Relaxed structures: In2Se3

One point defect at a time was put into In2Se3: Se vacancy (site 1 of 3); Cu interstitial. The perfect cell has 30 atoms. Its lattice was held, and the atoms relaxed.

A neutral Se vacancy (site 1 of 3) in In2Se3 (P61), 30-atom cell, relaxed in PBEsol (VASP):
29
Lattice="7.1517 0 0 -3.5759 6.1936 0 0 0 19.4367" pbc="T T T"
Se -1.014 2.37 2.248
Se -1.174 6.028 2.552
In 5.066 0.013 2.694
Se 2.98 4.102 3.168
In 1.332 2.112 3.276
Se 4.689 0.156 5.556
Se 1.428 1.843 5.898
In 2.607 4.246 6.033
Se -1.974 4.416 6.599
In -1.072 1.987 6.696
Se 2.169 3.966 8.807
Se -0.936 1.851 9.348
In 4.717 4.05 9.391
Se 2.356 0.212 9.905
In 1.331 5.932 10.327
Se 4.433 3.719 12.183
In 1.625 0.008 12.431
In 1.934 4.382 12.626
Se 0.341 2.227 12.817
Se -1.014 6.112 14.964
Se 2.147 4.487 15.334
In 1.041 2.07 15.503
Se 5.636 1.739 16.021
In 4.68 4.146 15.954
Se 1.517 2.192 18.322
Se 4.61 4.216 18.624
In -1.068 1.996 18.81
Se 1.49 5.825 19.274
In 2.515 0.045 19.36

A neutral Cu interstitial in In2Se3 (P61), 30-atom cell, relaxed in PBEsol (VASP):
31
Lattice="7.1517 0 0 -3.5759 6.1936 0 0 0 19.4367" pbc="T T T"
In -1.285 6.117 0.06
Se -1.316 2.339 2.436
Se -1.419 5.857 2.677
In 1.22 6.147 2.731
Se 2.756 4.035 2.941
In 1.133 2.013 3.189
Se 4.527 0.112 5.598
In 2.51 4.216 5.694
Se 1.32 1.858 5.827
Se -2.166 4.505 6.293
In -1.215 2.125 6.393
Se 2.144 4.123 8.914
Se 2.299 0.501 8.987
Se -0.975 2.169 9.07
In -2.433 4.393 9.306
In 4.691 0.13 9.813
Cu 1.24 2.269 10.152
Se -2.338 4.068 12.156
Se 4.849 0.402 12.416
Se 0.754 2.222 12.472
In 2.265 0.154 12.912
In 2.324 4.226 12.924
Se 2.631 0.034 15.592
Se 2.203 4.47 15.571
Se 5.754 1.795 16.004
In 1.16 2.141 16.214
In 4.724 4.158 16.218
Se 4.314 4.134 18.83
Se 1.337 2.28 18.892
In 5.845 1.971 19.03
Se 1.26 5.775 19.238
